Orthorhombic CrFeCoRu from first principles

CrFeCoRu was derived from CrFe2Rh (I4/mmm) by replacing Rh by Ru, then relaxing it anew from a structure of space group I-4m2, then making a 2 + 2 superlattice of Fe and Co (001) planes.

Method
The DFT code relaxed the cell in PBEsol, with the DFT code's soft PAW datasets, plane waves to 420 eV, Gaussian smearing of 0.1 eV. A copy was also relaxed with the machine-learned potential MACE-MPA-0.

Computing times, on virtual CPUs of a shared Intel Xeon server
Method | k-points | One run
PBEsol | 10×10×5 | 4.7 min on 4 CPUs
r2SCAN | 10×10×5 | 3.1 min on 2 CPUs
MACE-MPA-0 | n/a | under 1 s on 1 CPU
One run is the wall time to compute the 8-atom cell from scratch, at fixed geometry with those k-points, plus any analysis of its bands, orbitals and charges, which differs between methods.

Bulk CrFeCoRu (2 + 2 superlattice) was computed with parallel spins. At its relaxed geometry under PBEsol, the lower of two antiparallel starts ends within 15 meV per magnetic atom, so the true order is left open.

Properties
Property | Method and value
Formation energy (eV/atom) | MACE-MPA-0 gives 0.087
Volume per atom (Å³) | MACE-MPA-0 gives 11.83
Bulk modulus (GPa) | MACE-MPA-0 gives 188

The hybrid HSE06 in a DFT program has no result, as its electronic state failed the program's own checks.

Stability
At 0 K, MACE-MPA-0 finds no imaginary vibration in a supercell of 32 atoms. In PBEsol it is unstable against its elements.

Structure
data_CrFeCoRu
_symmetry_space_group_name_H-M 'Pmm2'
_symmetry_Int_Tables_number 25
_cell_length_a 3.579
_cell_length_b 3.59
_cell_length_c 7.037
_cell_angle_alpha 90
_cell_angle_beta 90
_cell_angle_gamma 90
loop_
_atom_site_label
_atom_site_fract_x
_atom_site_fract_y
_atom_site_fract_z
Cr1 0 0 0.0023
Cr2 0.5 0.5 0.4964
Co1 0.5 0.5 0.9998
Fe1 0 0 0.4983
Co2 0.5 0 0.2481
Fe2 0 0.5 0.755
Ru1 0 0.5 0.2511
Ru2 0.5 0 0.749